Relaxed structures: Ga4AlP2As3

In Ga4AlP2As3, every As atom was replaced by Sb or Bi. Each began in the structure of Ga4AlP2As3, and the atoms and the lattice relaxed within its symmetry.

Ga4AlP2As3 (R3m), relaxed in LDA (VASP):
{"group": "R3m", "cell": {"a": 3.912, "c": 47.926}, "sites": [["Al", "3a", 0, 0, 0.9985], ["As", "3a", 0, 0, 0.3495], ["As", "3a", 0, 0, 0.5499], ["As", "3a", 0, 0, 0.7509], ["Ga", "3a", 0, 0, 0.1991], ["Ga", "3a", 0, 0, 0.4002], ["Ga", "3a", 0, 0, 0.6005], ["Ga", "3a", 0, 0, 0.8016], ["P", "3a", 0, 0, 0.1503], ["P", "3a", 0, 0, 0.9493]]}

Ga4AlP2As3 (R3m), relaxed in PW91 (SIESTA):
{"group": "R3m", "cell": {"a": 4.013, "c": 49.138}, "sites": [["Al", "3a", 0, 0, 0.0014], ["As", "3a", 0, 0, 0.2493], ["As", "3a", 0, 0, 0.4499], ["As", "3a", 0, 0, 0.651], ["Ga", "3a", 0, 0, 0.1985], ["Ga", "3a", 0, 0, 0.3992], ["Ga", "3a", 0, 0, 0.6002], ["Ga", "3a", 0, 0, 0.8008], ["P", "3a", 0, 0, 0.0501], ["P", "3a", 0, 0, 0.8496]]}

Ga4AlP2Sb3 (R3m), relaxed in LDA (VASP):
{"group": "R3m", "cell": {"a": 4.111, "c": 50.47}, "sites": [["Al", "3a", 0, 0, 0.9951], ["Ga", "3a", 0, 0, 0.1975], ["Ga", "3a", 0, 0, 0.4001], ["Ga", "3a", 0, 0, 0.6018], ["Ga", "3a", 0, 0, 0.8046], ["P", "3a", 0, 0, 0.1512], ["P", "3a", 0, 0, 0.9485], ["Sb", "3a", 0, 0, 0.3486], ["Sb", "3a", 0, 0, 0.5499], ["Sb", "3a", 0, 0, 0.7526]]}

Ga4AlP2Sb3 (R3m), relaxed in PW91 (SIESTA):
{"group": "R3m", "cell": {"a": 4.224, "c": 51.703}, "sites": [["Al", "3a", 0, 0, 0.9954], ["Ga", "3a", 0, 0, 0.1977], ["Ga", "3a", 0, 0, 0.3998], ["Ga", "3a", 0, 0, 0.6021], ["Ga", "3a", 0, 0, 0.8044], ["P", "3a", 0, 0, 0.1513], ["P", "3a", 0, 0, 0.9491], ["Sb", "3a", 0, 0, 0.348], ["Sb", "3a", 0, 0, 0.55], ["Sb", "3a", 0, 0, 0.7522]]}

Ga4AlP2Bi3 (R3m), relaxed in PW91 (SIESTA):
{"group": "R3m", "cell": {"a": 4.314, "c": 53.238}, "sites": [["Al", "3a", 0, 0, 0.9936], ["Bi", "3a", 0, 0, 0.3474], ["Bi", "3a", 0, 0, 0.5504], ["Bi", "3a", 0, 0, 0.7532], ["Ga", "3a", 0, 0, 0.1966], ["Ga", "3a", 0, 0, 0.3993], ["Ga", "3a", 0, 0, 0.603], ["Ga", "3a", 0, 0, 0.8061], ["P", "3a", 0, 0, 0.1516], ["P", "3a", 0, 0, 0.9488]]}

Ga4AlP2Sb3 (R3m), held on the lattice of Ga4AlP2As3, relaxed in LDA (VASP):
{"group": "R3m", "cell": {"a": 3.912, "c": 47.918}, "sites": [["Al", "3a", 0, 0, 0.9945], ["Ga", "3a", 0, 0, 0.1972], ["Ga", "3a", 0, 0, 0.4001], ["Ga", "3a", 0, 0, 0.6023], ["Ga", "3a", 0, 0, 0.8053], ["P", "3a", 0, 0, 0.1506], ["P", "3a", 0, 0, 0.9475], ["Sb", "3a", 0, 0, 0.3488], ["Sb", "3a", 0, 0, 0.5504], ["Sb", "3a", 0, 0, 0.7532]]}

Ga4AlP2Sb3 (R3m), held on the lattice of Ga4AlP2As3, relaxed in PW91 (SIESTA):
{"group": "R3m", "cell": {"a": 4.013, "c": 49.133}, "sites": [["Al", "3a", 0, 0, 0.9949], ["Ga", "3a", 0, 0, 0.1974], ["Ga", "3a", 0, 0, 0.3998], ["Ga", "3a", 0, 0, 0.6024], ["Ga", "3a", 0, 0, 0.805], ["P", "3a", 0, 0, 0.1507], ["P", "3a", 0, 0, 0.9482], ["Sb", "3a", 0, 0, 0.3483], ["Sb", "3a", 0, 0, 0.5504], ["Sb", "3a", 0, 0, 0.7529]]}
